Relaxed structures: Ga3TeSeS

In a sheet of Ga3TeSeS, one Ga atom in 18 (next to 1 Ga and 3 Se) was replaced by Al or Cd. All runs used one cell of 36 atoms, in which the atoms and the in-plane lattice relaxed.

A sheet of Ga3TeSeS, relaxed in r2SCAN:
36
Lattice="8.6249 7.5216 0 -10.8077 3.7626 0 0 0 17.9903" pbc="T T F"
Se -8.631 4.184 6.532
Se 1.449 4.182 6.532
Se 0.721 7.944 6.532
Se -1.466 1.668 6.565
S -5.05 2.925 6.634
Se -2.193 5.429 6.565
S -5.777 6.687 6.634
S 4.303 6.685 6.634
Se -2.921 9.19 6.565
Ga -7.155 2.518 7.637
Ga -4.401 5.002 7.63
Ga 5.679 5.001 7.63
Ga -7.882 6.28 7.637
Ga 2.198 6.278 7.637
Ga 4.952 8.762 7.63
Ga -10.805 3.763 7.69
Ga -0.724 3.762 7.69
Ga -1.452 7.523 7.69
Ga -7.102 2.528 10.069
Ga -10.795 3.765 10.134
Ga -0.714 3.764 10.134
Ga -4.435 4.995 10.067
Ga 5.645 4.994 10.067
Ga -7.83 6.29 10.069
Ga 2.251 6.289 10.069
Ga -1.442 7.525 10.134
Ga 4.917 8.755 10.067
S -5.042 2.927 11.054
S -5.77 6.688 11.054
S 4.31 6.687 11.054
Te -1.527 1.656 11.463
Te -8.554 4.199 11.461
Te 1.526 4.197 11.461
Te -2.255 5.417 11.463
Te 0.799 7.959 11.461
Te -2.983 9.178 11.463

A sheet of Ga3TeSeS, relaxed in r2SCAN+D4:
36
Lattice="8.5868 7.4893 0 -10.7603 3.7468 0 0 0 17.9903" pbc="T T F"
Se -8.594 4.166 6.531
Se 1.442 4.164 6.531
Se 0.717 7.91 6.531
Se -1.459 1.661 6.565
S -5.027 2.913 6.634
Se -2.183 5.406 6.565
S -5.752 6.658 6.634
S 4.284 6.657 6.634
Se -2.908 9.151 6.565
Ga -7.124 2.507 7.64
Ga -4.381 4.981 7.634
Ga 5.655 4.979 7.634
Ga -7.849 6.253 7.64
Ga 2.187 6.251 7.64
Ga 4.93 8.725 7.634
Ga -10.757 3.747 7.694
Ga -0.721 3.746 7.694
Ga -1.446 7.491 7.694
Ga -7.073 2.517 10.065
Ga -10.747 3.749 10.131
Ga -0.711 3.748 10.131
Ga -4.415 4.974 10.064
Ga 5.621 4.973 10.064
Ga -7.797 6.263 10.065
Ga 2.239 6.261 10.065
Ga -1.436 7.493 10.131
Ga 4.896 8.718 10.064
S -5.02 2.914 11.054
S -5.744 6.66 11.054
S 4.291 6.658 11.054
Te -1.521 1.649 11.464
Te -8.516 4.181 11.462
Te 1.52 4.18 11.462
Te -2.245 5.394 11.464
Te 0.796 7.925 11.462
Te -2.97 9.139 11.464

Al substituting for Ga (next to 1 Ga and 3 Se) in a sheet of Ga3TeSeS, 1 in 18, relaxed in r2SCAN:
36
Lattice="8.6247 7.5208 0 -10.8072 3.762 0 0 0 17.9903" pbc="T T F"
Se -8.63 4.184 6.534
Se 1.45 4.181 6.534
Se 0.733 7.945 6.522
Se -1.464 1.668 6.573
S -5.051 2.926 6.641
Se -2.198 5.417 6.554
S -5.779 6.685 6.636
S 4.302 6.683 6.641
Se -2.929 9.198 6.554
Ga -7.155 2.525 7.649
Ga -4.408 5.003 7.641
Ga 5.672 4.996 7.641
Ga -7.882 6.279 7.643
Ga 2.2 6.27 7.649
Al -1.453 7.522 7.567
Ga 4.952 8.761 7.64
Ga -10.798 3.768 7.702
Ga -0.717 3.758 7.702
Ga -7.104 2.518 10.082
Ga -0.721 3.771 10.146
Ga -4.425 4.996 10.08
Ga 5.654 4.996 10.08
Ga -7.829 6.289 10.074
Ga 2.244 6.297 10.082
Ga -1.442 7.524 10.06
Ga 4.917 8.754 10.077
Ga -2.173 11.275 10.146
S -5.042 2.927 11.058
S -5.769 6.687 11.055
S 4.31 6.686 11.058
Te -1.526 1.656 11.467
Te -8.553 4.198 11.463
Te 1.527 4.197 11.463
Te -2.249 5.435 11.465
Te 0.78 7.954 11.463
Te -2.97 9.162 11.465

Al substituting for Ga (next to 1 Ga and 3 Se) in a sheet of Ga3TeSeS, 1 in 18, relaxed in PBEsol:
36
Lattice="8.5597 7.462 0 -10.725 3.7316 0 0 0 17.9903" pbc="T T F"
Se -8.565 4.15 6.518
Se 1.438 4.149 6.518
Se -2.183 5.371 6.535
Se 0.731 7.883 6.5
Se -2.91 9.127 6.535
Se -1.453 1.654 6.56
S -5.011 2.903 6.629
S -5.733 6.633 6.623
S 4.271 6.63 6.629
Ga -4.375 4.964 7.649
Ga 5.629 4.956 7.649
Ga -7.821 6.229 7.646
Al -1.44 7.463 7.575
Ga 4.912 8.692 7.648
Ga -7.101 2.503 7.652
Ga -10.715 3.735 7.702
Ga -0.712 3.732 7.702
Ga 2.183 6.223 7.652
Ga -7.051 2.496 10.079
Ga -0.714 3.744 10.137
Ga -4.392 4.956 10.082
Ga 5.611 4.956 10.082
Ga -7.77 6.239 10.07
Ga 2.226 6.248 10.079
Ga -1.427 7.466 10.058
Ga 4.879 8.685 10.078
Ga -2.154 11.185 10.137
S -5.004 2.904 11.08
S -5.726 6.634 11.078
S 4.278 6.633 11.08
Te -1.51 1.643 11.473
Te -8.491 4.164 11.473
Te 1.512 4.163 11.473
Te -2.227 5.395 11.475
Te 0.77 7.891 11.477
Te -2.942 9.089 11.475

Cd substituting for Ga (next to 1 Ga and 3 Se) in a sheet of Ga3TeSeS, 1 in 18, relaxed in r2SCAN (doubtful: the k-mesh, or the interpolation on it, may be too coarse):
36
Lattice="8.7359 7.4394 0 -10.88 3.645 0 0 0 17.9903" pbc="T T F"
Se -2.269 5.195 6.407
Se 0.934 7.847 6.36
Se -3.026 9.112 6.407
Se -1.473 1.631 6.6
Se -8.697 4.049 6.568
Se 1.462 4.134 6.568
S -5.08 2.857 6.674
S -5.795 6.545 6.672
S 4.373 6.589 6.674
Ga -0.776 3.742 7.644
Ga -4.354 4.895 7.626
Ga 5.806 4.969 7.626
Ga -7.915 6.135 7.624
Ga 2.241 6.246 7.604
Cd -1.392 7.397 7.616
Ga 5.046 8.642 7.644
Ga 1.55 9.819 7.604
Ga -2.183 11.018 7.644
Ga -7.827 6.152 10.048
Ga -7.116 2.398 10.052
Ga -0.709 3.763 10.094
Ga -4.414 4.9 10.076
Ga 5.753 4.942 10.076
Ga 2.312 6.255 10.052
Ga 5.003 8.634 10.081
Ga -2.113 11.024 10.094
Ga -1.351 7.405 10.168
S -5.086 2.854 11.082
S -5.798 6.545 11.083
S 4.366 6.59 11.082
Te -1.523 1.622 11.477
Te -8.649 4.062 11.471
Te 1.511 4.14 11.471
Te -2.278 5.299 11.603
Te 0.842 7.829 11.631
Te -2.997 9.013 11.603

Cd substituting for Ga (next to 1 Ga and 3 Se) in a sheet of Ga3TeSeS, 1 in 18, relaxed in PBEsol (doubtful: the k-mesh, or the interpolation on it, may be too coarse):
36
Lattice="8.6723 7.3677 0 -10.7942 3.6022 0 0 0 17.9903" pbc="T T F"
Se 0.924 7.766 6.346
Se -2.255 5.148 6.393
Se -3.002 9.009 6.393
Se -8.629 4.002 6.548
Se 1.451 4.093 6.548
Se -1.465 1.613 6.583
S -5.039 2.826 6.659
S -5.75 6.475 6.657
S 4.343 6.523 6.659
Ga -0.765 3.708 7.643
Ga -4.322 4.845 7.64
Ga 5.761 4.917 7.64
Ga -7.852 6.068 7.631
Ga 2.229 6.183 7.611
Cd -1.374 7.321 7.598
Ga 1.544 9.721 7.611
Ga -2.156 10.901 7.643
Ga 5.011 8.556 7.658
Ga -7.763 6.085 10.049
Ga -7.057 2.368 10.052
Ga -0.698 3.728 10.081
Ga -4.378 4.848 10.082
Ga 5.711 4.894 10.082
Ga 2.301 6.195 10.052
Ga -1.332 7.329 10.135
Ga 4.971 8.548 10.09
Ga -2.087 10.907 10.081
S -5.045 2.822 11.114
S -5.751 6.474 11.114
S 4.336 6.524 11.114
Te -1.498 1.607 11.482
Te -8.588 4.013 11.484
Te 1.493 4.099 11.484
Te -2.251 5.252 11.605
Te 0.827 7.747 11.639
Te -2.96 8.914 11.605

Cd substituting for Ga (next to 1 Ga and 3 Se) in a sheet of Ga3TeSeS, 1 in 18, relaxed in r2SCAN+D4 (doubtful: the k-mesh, or the interpolation on it, may be too coarse):
36
Lattice="8.6978 7.4058 0 -10.8321 3.628 0 0 0 17.9903" pbc="T T F"
Se -2.258 5.176 6.407
Se 0.925 7.81 6.359
Se -3.01 9.067 6.407
Se -1.467 1.624 6.598
Se -8.659 4.03 6.566
Se 1.455 4.115 6.566
S -5.058 2.844 6.674
S -5.77 6.515 6.67
S 4.354 6.559 6.674
Ga -0.772 3.726 7.647
Ga -4.334 4.874 7.629
Ga 5.783 4.945 7.629
Ga -7.881 6.107 7.627
Ga 2.23 6.218 7.606
Cd -1.384 7.363 7.63
Ga 5.025 8.603 7.647
Ga 1.542 9.774 7.606
Ga -2.172 10.966 7.647
Ga -7.087 2.386 10.048
Ga -7.794 6.123 10.043
Ga 2.3 6.227 10.048
Ga -0.705 3.746 10.09
Ga -4.393 4.878 10.072
Ga 5.729 4.92 10.072
Ga 4.982 8.595 10.077
Ga -2.103 10.973 10.09
Ga -1.344 7.371 10.173
S -5.064 2.841 11.082
S -5.772 6.515 11.083
S 4.347 6.56 11.082
Te -1.515 1.615 11.476
Te -8.61 4.044 11.471
Te 1.505 4.121 11.471
Te -2.269 5.273 11.604
Te 0.841 7.794 11.635
Te -2.985 8.973 11.604
